Relaxed structures: AuAg4In

Films of AuAg4In with (100) faces were cut to different thicknesses. Each has the bulk's composition, and bare surfaces. Indices refer to the conventional cell of the ordered crystal (C2/m). The in-plane lattice was held at the bulk's, and all atoms relaxed.

AuAg4In (C2/m), relaxed in PBEsol:
{"group": "C2/m", "cell": {"a": 9.141, "b": 4.185, "c": 5.751, "beta": 108.4}, "sites": [["Ag", "4i", 0.1672, 0.5, 0.3303], ["Ag", "4i", 0.1673, 0.5, 0.8359], ["Au", "2a", 0, 0, 0], ["In", "2c", 0, 0, 0.5]]}

The (100) surface of AuAg4In (C2/m), 4.3 Å film, relaxed in r2SCAN:
6
Lattice="4.2582 0 0 0 5.7886 0 0 0 15.9024" pbc="T T F"
Ag 0 2.905 6.568
Ag 0 5.765 6.568
In 2.129 1.441 7.951
Au 2.129 4.335 7.951
Ag 0 2.905 9.335
Ag 0 5.765 9.335

The (100) surface of AuAg4In (C2/m), 4.3 Å film, relaxed in PBEsol:
6
Lattice="4.1852 0 0 0 5.7511 0 0 0 15.9024" pbc="T T F"
Ag 0 2.889 6.578
Ag 0 5.725 6.578
In 2.093 1.432 7.951
Au 2.093 4.307 7.951
Ag 0 2.889 9.324
Ag 0 5.725 9.324

The (100) surface of AuAg4In (C2/m), 8.7 Å film, relaxed in r2SCAN:
12
Lattice="4.2582 0 0 0 5.7886 0 0 0 20.2394" pbc="T T F"
Ag 0 2.915 6.599
Ag 0 5.765 6.627
In 2.129 1.441 7.741
Au 2.129 4.34 7.863
Ag 0 2.901 9.451
Ag 0 5.764 9.517
Ag 2.129 1.452 10.723
Ag 2.129 4.316 10.788
Au 0 2.877 12.376
In 0 5.775 12.499
Ag 2.129 1.452 13.613
Ag 2.129 4.302 13.64

The (100) surface of AuAg4In (C2/m), 8.7 Å film, relaxed in PBEsol:
12
Lattice="4.1852 0 0 0 5.7511 0 0 0 20.2394" pbc="T T F"
Ag 0 2.898 6.633
Ag 0 5.72 6.654
In 2.093 1.428 7.788
Au 2.093 4.311 7.905
Ag 0 2.881 9.45
Ag 0 5.726 9.507
Ag 2.093 1.444 10.733
Ag 2.093 4.289 10.79
Au 0 2.859 12.335
In 0 5.742 12.451
Ag 2.093 1.45 13.586
Ag 2.093 4.272 13.606

The (100) surface of AuAg4In (C2/m), 13.0 Å film, relaxed in r2SCAN:
18
Lattice="4.2582 0 0 0 5.7886 0 0 0 24.5765" pbc="T T F"
Ag 0 2.934 6.579
Ag 0 5.787 6.58
In 2.129 1.463 7.724
Au 2.129 4.359 7.85
Ag 0 2.91 9.416
Ag 0 5.769 9.419
Ag 2.129 1.451 10.745
Ag 2.129 4.324 10.837
Au 0 2.882 12.288
In 0 5.776 12.288
Ag 2.129 1.44 13.739
Ag 2.129 4.312 13.832
Ag 0 2.853 15.16
Ag 0 5.783 15.157
Au 2.129 1.405 16.727
In 2.129 4.301 16.852
Ag 0 2.829 17.998
Ag 0 5.765 17.996

The (100) surface of AuAg4In (C2/m), 13.0 Å film, relaxed in PBEsol:
18
Lattice="4.1852 0 0 0 5.7511 0 0 0 24.5765" pbc="T T F"
Ag 0 2.922 6.626
Ag 0 5.748 6.631
In 2.093 1.456 7.786
Au 2.093 4.333 7.91
Ag 0 2.895 9.439
Ag 0 5.736 9.447
Ag 2.093 1.449 10.772
Ag 2.093 4.296 10.85
Au 0 2.863 12.288
In 0 5.739 12.288
Ag 2.093 1.43 13.726
Ag 2.093 4.277 13.804
Ag 0 2.831 15.138
Ag 0 5.741 15.129
Au 2.093 1.393 16.667
In 2.093 4.27 16.79
Ag 0 5.73 17.946
Ag 0 2.804 17.951

The (100) surface of AuAg4In (C2/m), 17.3 Å film, relaxed in r2SCAN:
24
Lattice="4.2582 0 0 0 5.7886 0 0 0 28.9135" pbc="T T F"
Ag 0 0.032 6.55
Ag 0 2.975 6.554
In 2.129 1.502 7.699
Au 2.129 4.393 7.83
Ag 0 0.007 9.389
Ag 0 2.932 9.401
Ag 2.129 1.474 10.723
Ag 2.129 4.343 10.789
In 0 0.005 12.273
Au 0 2.892 12.293
Ag 2.129 1.449 13.7
Ag 2.129 4.318 13.727
Ag 0 2.861 15.213
Ag 0 5.78 15.187
Au 2.129 1.418 16.621
In 2.129 4.305 16.64
Ag 0 5.756 18.124
Ag 0 2.836 18.191
Ag 2.129 1.378 19.513
Ag 2.129 4.303 19.524
Au 0 5.705 21.084
In 0 2.808 21.215
Ag 2.129 1.335 22.359
Ag 2.129 4.278 22.363

The (100) surface of AuAg4In (C2/m), 17.3 Å film, relaxed in PBEsol:
24
Lattice="4.1852 0 0 0 5.7511 0 0 0 28.9135" pbc="T T F"
Ag 0 0.013 6.624
Ag 0 2.944 6.623
In 2.093 1.477 7.784
Au 2.093 4.351 7.909
Ag 0 0.001 9.441
Ag 0 2.907 9.445
Ag 2.093 1.464 10.77
Ag 2.093 4.309 10.828
In 0 0.003 12.297
Au 0 2.871 12.312
Ag 2.093 1.44 13.713
Ag 2.093 4.287 13.736
Ag 0 2.842 15.2
Ag 0 5.746 15.178
Au 2.093 1.411 16.602
In 2.093 4.279 16.617
Ag 0 2.818 18.144
Ag 0 5.724 18.085
Ag 2.093 1.375 19.469
Ag 2.093 4.281 19.472
Au 0 5.682 21.005
In 0 2.805 21.13
Ag 2.093 1.338 22.29
Ag 2.093 4.269 22.289
